Relaxed structures: Zn2InAl3O8

Hydrostatic pressure was applied to Zn2InAl3O8. The atoms and the lattice relaxed at each pressure.

Zn2InAl3O8 (R-3m), relaxed in PBE (SIESTA):
{"group": "R-3m", "cell": {"a": 5.876, "c": 15.023}, "sites": [["Al", "9e", 0, 0.5, 0], ["In", "3b", 0, 0, 0.5], ["O", "6c", 0, 0, 0.2624], ["O", "18h", 0.0236, 0.5118, 0.2645], ["Zn", "6c", 0, 0, 0.1236]]}

Zn2InAl3O8 (R-3m), at 4 GPa, relaxed in r2SCAN (VASP):
{"group": "R-3m", "cell": {"a": 5.745, "c": 14.749}, "sites": [["Al", "9e", 0, 0.5, 0], ["In", "3b", 0, 0, 0.5], ["O", "6c", 0, 0, 0.2624], ["O", "18h", 0.0231, 0.5115, 0.2643], ["Zn", "6c", 0, 0, 0.1253]]}

Zn2InAl3O8 (R-3m), at 4 GPa, relaxed in PBEsol (GPAW):
{"group": "R-3m", "cell": {"a": 5.762, "c": 14.733}, "sites": [["Al", "9e", 0, 0.5, 0], ["In", "3b", 0, 0, 0.5], ["O", "6c", 0, 0, 0.262], ["O", "18h", 0.0218, 0.5109, 0.2636], ["Zn", "6c", 0, 0, 0.1256]]}

Zn2InAl3O8 (R-3m), at 4 GPa, relaxed in PBE (SIESTA):
{"group": "R-3m", "cell": {"a": 5.826, "c": 14.921}, "sites": [["Al", "9e", 0, 0.5, 0], ["In", "3b", 0, 0, 0.5], ["O", "6c", 0, 0, 0.2622], ["O", "18h", 0.0225, 0.5113, 0.2646], ["Zn", "6c", 0, 0, 0.1246]]}

Zn2InAl3O8 (R-3m), at 8 GPa, relaxed in r2SCAN (VASP):
{"group": "R-3m", "cell": {"a": 5.706, "c": 14.677}, "sites": [["Al", "9e", 0, 0.5, 0], ["In", "3b", 0, 0, 0.5], ["O", "6c", 0, 0, 0.2623], ["O", "18h", 0.0222, 0.5111, 0.2643], ["Zn", "6c", 0, 0, 0.1259]]}

Zn2InAl3O8 (R-3m), at 8 GPa, relaxed in PBEsol (GPAW):
{"group": "R-3m", "cell": {"a": 5.721, "c": 14.657}, "sites": [["Al", "9e", 0, 0.5, 0], ["In", "3b", 0, 0, 0.5], ["O", "6c", 0, 0, 0.262], ["O", "18h", 0.0209, 0.5105, 0.2636], ["Zn", "6c", 0, 0, 0.1263]]}

Zn2InAl3O8 (R-3m), at 8 GPa, relaxed in PBE (SIESTA):
{"group": "R-3m", "cell": {"a": 5.782, "c": 14.833}, "sites": [["Al", "9e", 0, 0.5, 0], ["In", "3b", 0, 0, 0.5], ["O", "6c", 0, 0, 0.2621], ["O", "18h", 0.0216, 0.5108, 0.2646], ["Zn", "6c", 0, 0, 0.1255]]}

Zn2InAl3O8 (R-3m), at 12 GPa, relaxed in r2SCAN (VASP):
{"group": "R-3m", "cell": {"a": 5.669, "c": 14.612}, "sites": [["Al", "9e", 0, 0.5, 0], ["In", "3b", 0, 0, 0.5], ["O", "6c", 0, 0, 0.2623], ["O", "18h", 0.0214, 0.5107, 0.2643], ["Zn", "6c", 0, 0, 0.1266]]}

Zn2InAl3O8 (R-3m), at 12 GPa, relaxed in PBEsol (GPAW):
{"group": "R-3m", "cell": {"a": 5.683, "c": 14.59}, "sites": [["Al", "9e", 0, 0.5, 0], ["In", "3b", 0, 0, 0.5], ["O", "6c", 0, 0, 0.2619], ["O", "18h", 0.02, 0.51, 0.2636], ["Zn", "6c", 0, 0, 0.127]]}

Zn2InAl3O8 (R-3m), at 12 GPa, relaxed in PBE (SIESTA):
{"group": "R-3m", "cell": {"a": 5.737, "c": 14.76}, "sites": [["Al", "9e", 0, 0.5, 0], ["In", "3b", 0, 0, 0.5], ["O", "6c", 0, 0, 0.2621], ["O", "18h", 0.0206, 0.5103, 0.2645], ["Zn", "6c", 0, 0, 0.1265]]}
